Relaxed structures: CuAl3

In CuAl3, every Cu atom was replaced by Ru, Ir or Pt. Each began in the structure of CuAl3, and the atoms and the lattice relaxed within its symmetry.

CuAl3 (P-3m1), relaxed in r2SCAN (our DFT code):
{"group": "P-3m1", "cell": {"a": 2.779, "c": 8.757}, "sites": [["Al", "1b", 0, 0, 0.5], ["Al", "2d", "1/3", "2/3", 0.2331], ["Cu", "1a", 0, 0, 0]]}

CuAl3 (P-3m1), relaxed in SG4 (VASP):
{"group": "P-3m1", "cell": {"a": 2.785, "c": 8.783}, "sites": [["Al", "1b", 0, 0, 0.5], ["Al", "2d", "1/3", "2/3", 0.2322], ["Cu", "1a", 0, 0, 0]]}

CuAl3 (P-3m1), relaxed in vdW-DF-cx (Quantum ESPRESSO):
{"group": "P-3m1", "cell": {"a": 2.791, "c": 8.785}, "sites": [["Al", "1b", 0, 0, 0.5], ["Al", "2d", "1/3", "2/3", 0.2313], ["Cu", "1a", 0, 0, 0]]}

CuAl3 (P-3m1), relaxed in revTPSS (VASP):
{"group": "P-3m1", "cell": {"a": 2.779, "c": 8.782}, "sites": [["Al", "1b", 0, 0, 0.5], ["Al", "2d", "1/3", "2/3", 0.2327], ["Cu", "1a", 0, 0, 0]]}

RuAl3 (P-3m1), relaxed in r2SCAN (our DFT code):
{"group": "P-3m1", "cell": {"a": 2.871, "c": 8.412}, "sites": [["Al", "1b", 0, 0, 0.5], ["Al", "2d", "1/3", "2/3", 0.2277], ["Ru", "1a", 0, 0, 0]]}

RuAl3 (P-3m1), relaxed in PBEsol (our DFT code):
{"group": "P-3m1", "cell": {"a": 2.875, "c": 8.415}, "sites": [["Al", "1b", 0, 0, 0.5], ["Al", "2d", "1/3", "2/3", 0.2266], ["Ru", "1a", 0, 0, 0]]}

RuAl3 (P-3m1), relaxed in SG4 (VASP):
{"group": "P-3m1", "cell": {"a": 2.871, "c": 8.425}, "sites": [["Al", "1b", 0, 0, 0.5], ["Al", "2d", "1/3", "2/3", 0.227], ["Ru", "1a", 0, 0, 0]]}

RuAl3 (P-3m1), relaxed in vdW-DF-cx (Quantum ESPRESSO):
{"group": "P-3m1", "cell": {"a": 2.887, "c": 8.407}, "sites": [["Al", "1b", 0, 0, 0.5], ["Al", "2d", "1/3", "2/3", 0.2266], ["Ru", "1a", 0, 0, 0]]}

RuAl3 (P-3m1), relaxed in revTPSS (VASP):
{"group": "P-3m1", "cell": {"a": 2.867, "c": 8.442}, "sites": [["Al", "1b", 0, 0, 0.5], ["Al", "2d", "1/3", "2/3", 0.2278], ["Ru", "1a", 0, 0, 0]]}

IrAl3 (P-3m1), relaxed in r2SCAN (our DFT code):
{"group": "P-3m1", "cell": {"a": 2.884, "c": 8.379}, "sites": [["Al", "1b", 0, 0, 0.5], ["Al", "2d", "1/3", "2/3", 0.2327], ["Ir", "1a", 0, 0, 0]]}

IrAl3 (P-3m1), relaxed in PBEsol (our DFT code):
{"group": "P-3m1", "cell": {"a": 2.885, "c": 8.394}, "sites": [["Al", "1b", 0, 0, 0.5], ["Al", "2d", "1/3", "2/3", 0.2318], ["Ir", "1a", 0, 0, 0]]}

IrAl3 (P-3m1), relaxed in SG4 (VASP):
{"group": "P-3m1", "cell": {"a": 2.881, "c": 8.403}, "sites": [["Al", "1b", 0, 0, 0.5], ["Al", "2d", "1/3", "2/3", 0.2322], ["Ir", "1a", 0, 0, 0]]}

IrAl3 (P-3m1), relaxed in vdW-DF-cx (Quantum ESPRESSO):
{"group": "P-3m1", "cell": {"a": 2.897, "c": 8.388}, "sites": [["Al", "1b", 0, 0, 0.5], ["Al", "2d", "1/3", "2/3", 0.2319], ["Ir", "1a", 0, 0, 0]]}

IrAl3 (P-3m1), relaxed in revTPSS (VASP):
{"group": "P-3m1", "cell": {"a": 2.878, "c": 8.409}, "sites": [["Al", "1b", 0, 0, 0.5], ["Al", "2d", "1/3", "2/3", 0.2327], ["Ir", "1a", 0, 0, 0]]}

PtAl3 (P-3m1), relaxed in r2SCAN (our DFT code):
{"group": "P-3m1", "cell": {"a": 2.922, "c": 8.413}, "sites": [["Al", "1b", 0, 0, 0.5], ["Al", "2d", "1/3", "2/3", 0.236], ["Pt", "1a", 0, 0, 0]]}

PtAl3 (P-3m1), relaxed in PBEsol (our DFT code):
{"group": "P-3m1", "cell": {"a": 2.92, "c": 8.442}, "sites": [["Al", "1b", 0, 0, 0.5], ["Al", "2d", "1/3", "2/3", 0.2351], ["Pt", "1a", 0, 0, 0]]}

PtAl3 (P-3m1), relaxed in SG4 (VASP):
{"group": "P-3m1", "cell": {"a": 2.91, "c": 8.468}, "sites": [["Al", "1b", 0, 0, 0.5], ["Al", "2d", "1/3", "2/3", 0.2352], ["Pt", "1a", 0, 0, 0]]}

PtAl3 (P-3m1), relaxed in vdW-DF-cx (Quantum ESPRESSO):
{"group": "P-3m1", "cell": {"a": 2.936, "c": 8.396}, "sites": [["Al", "1b", 0, 0, 0.5], ["Al", "2d", "1/3", "2/3", 0.2357], ["Pt", "1a", 0, 0, 0]]}

PtAl3 (P-3m1), relaxed in revTPSS (VASP):
{"group": "P-3m1", "cell": {"a": 2.906, "c": 8.482}, "sites": [["Al", "1b", 0, 0, 0.5], ["Al", "2d", "1/3", "2/3", 0.2357], ["Pt", "1a", 0, 0, 0]]}

PtAl3 (P-3m1), held on the lattice of CuAl3, relaxed in r2SCAN (our DFT code):
{"group": "P-3m1", "cell": {"a": 2.779, "c": 8.759}, "sites": [["Al", "1b", 0, 0, 0.5], ["Al", "2d", "1/3", "2/3", 0.2375], ["Pt", "1a", 0, 0, 0]]}

PtAl3 (P-3m1), held on the lattice of CuAl3, relaxed in PBEsol (our DFT code):
{"group": "P-3m1", "cell": {"a": 2.786, "c": 8.771}, "sites": [["Al", "1b", 0, 0, 0.5], ["Al", "2d", "1/3", "2/3", 0.2363], ["Pt", "1a", 0, 0, 0]]}

PtAl3 (P-3m1), held on the lattice of CuAl3, relaxed in SG4 (VASP):
{"group": "P-3m1", "cell": {"a": 2.785, "c": 8.783}, "sites": [["Al", "1b", 0, 0, 0.5], ["Al", "2d", "1/3", "2/3", 0.2363], ["Pt", "1a", 0, 0, 0]]}

PtAl3 (P-3m1), held on the lattice of CuAl3, relaxed in vdW-DF-cx (Quantum ESPRESSO):
{"group": "P-3m1", "cell": {"a": 2.791, "c": 8.781}, "sites": [["Al", "1b", 0, 0, 0.5], ["Al", "2d", "1/3", "2/3", 0.2365], ["Pt", "1a", 0, 0, 0]]}

PtAl3 (P-3m1), held on the lattice of CuAl3, relaxed in revTPSS (VASP):
{"group": "P-3m1", "cell": {"a": 2.779, "c": 8.782}, "sites": [["Al", "1b", 0, 0, 0.5], ["Al", "2d", "1/3", "2/3", 0.237], ["Pt", "1a", 0, 0, 0]]}
